Relaxed structures: BaSr2Zn

Films of BaSr2Zn with (110) faces were cut to different thicknesses. Each has the bulk's composition, and bare surfaces. Indices refer to the conventional cell of the ordered crystal (P4/mmm). The in-plane lattice was held at the bulk's, and all atoms relaxed.

BaSr2Zn (P4/mmm), relaxed in r2SCAN:
{"group": "P4/mmm", "cell": {"a": 4.02, "c": 10.869}, "sites": [["Ba", "1a", 0, 0, 0], ["Sr", "2h", 0.5, 0.5, 0.3298], ["Zn", "1b", 0, 0, 0.5]]}

The (110) surface of BaSr2Zn (P4/mmm), 5.6 Å film, relaxed in r2SCAN:
8
Lattice="10.8687 0 0 0 5.6849 0 0 0 15.796" pbc="T T F"
Ba 0 2.842 6.257
Sr 3.462 0 6.475
Sr 7.406 0 6.475
Zn 5.434 2.842 6.825
Zn 5.434 0 8.971
Sr 3.462 2.842 9.321
Sr 7.406 2.842 9.321
Ba 0 0 9.539

The (110) surface of BaSr2Zn (P4/mmm), 5.6 Å film, relaxed in PBEsol:
8
Lattice="10.4278 0 0 0 5.592 0 0 0 15.796" pbc="T T F"
Ba 0 2.796 6.306
Sr 3.273 0 6.476
Sr 7.155 0 6.476
Zn 5.214 2.796 6.871
Zn 5.214 0 8.925
Sr 3.273 2.796 9.32
Sr 7.155 2.796 9.32
Ba 0 0 9.49

The (110) surface of BaSr2Zn (P4/mmm), 8.4 Å film, relaxed in r2SCAN:
12
Lattice="10.8687 0 0 0 5.6849 0 0 0 18.592" pbc="T T F"
Ba 0 2.842 6.08
Sr 3.517 0 6.54
Sr 7.352 0 6.54
Zn 5.434 2.842 6.723
Ba 0 0 9.296
Zn 5.434 0 9.296
Sr 3.47 2.842 9.296
Sr 7.399 2.842 9.296
Zn 5.434 2.842 11.869
Sr 3.517 0 12.052
Sr 7.352 0 12.052
Ba 0 2.842 12.512

The (110) surface of BaSr2Zn (P4/mmm), 8.4 Å film, relaxed in PBEsol:
12
Lattice="10.4278 0 0 0 5.592 0 0 0 18.592" pbc="T T F"
Ba 0 2.796 6.166
Sr 3.334 0 6.579
Sr 7.093 0 6.579
Zn 5.214 2.796 6.778
Ba 0 0 9.296
Zn 5.214 0 9.296
Sr 3.269 2.796 9.296
Sr 7.158 2.796 9.296
Zn 5.214 2.796 11.814
Sr 3.334 0 12.013
Sr 7.093 0 12.013
Ba 0 2.796 12.426

The (110) surface of BaSr2Zn (P4/mmm), 11.2 Å film, relaxed in r2SCAN:
16
Lattice="10.8687 0 0 0 5.6849 0 0 0 21.388" pbc="T T F"
Ba 0 2.842 6.019
Sr 3.527 0 6.493
Sr 7.342 0 6.493
Zn 5.434 2.842 6.722
Ba 0 0 9.18
Zn 5.434 0 9.182
Sr 3.528 2.842 9.322
Sr 7.341 2.842 9.322
Sr 3.528 0 12.066
Sr 7.341 0 12.066
Ba 0 2.842 12.208
Zn 5.434 2.842 12.206
Zn 5.434 0 14.666
Sr 3.527 2.842 14.895
Sr 7.342 2.842 14.895
Ba 0 0 15.369

The (110) surface of BaSr2Zn (P4/mmm), 11.2 Å film, relaxed in PBEsol:
16
Lattice="10.4278 0 0 0 5.592 0 0 0 21.388" pbc="T T F"
Ba 0 2.796 6.151
Sr 3.342 0 6.555
Sr 7.086 0 6.555
Zn 5.214 2.796 6.805
Ba 0 0 9.222
Zn 5.214 0 9.195
Sr 3.333 2.796 9.346
Sr 7.095 2.796 9.346
Sr 3.333 0 12.042
Sr 7.095 0 12.042
Ba 0 2.796 12.166
Zn 5.214 2.796 12.193
Zn 5.214 0 14.583
Sr 3.342 2.796 14.833
Sr 7.086 2.796 14.833
Ba 0 0 15.237
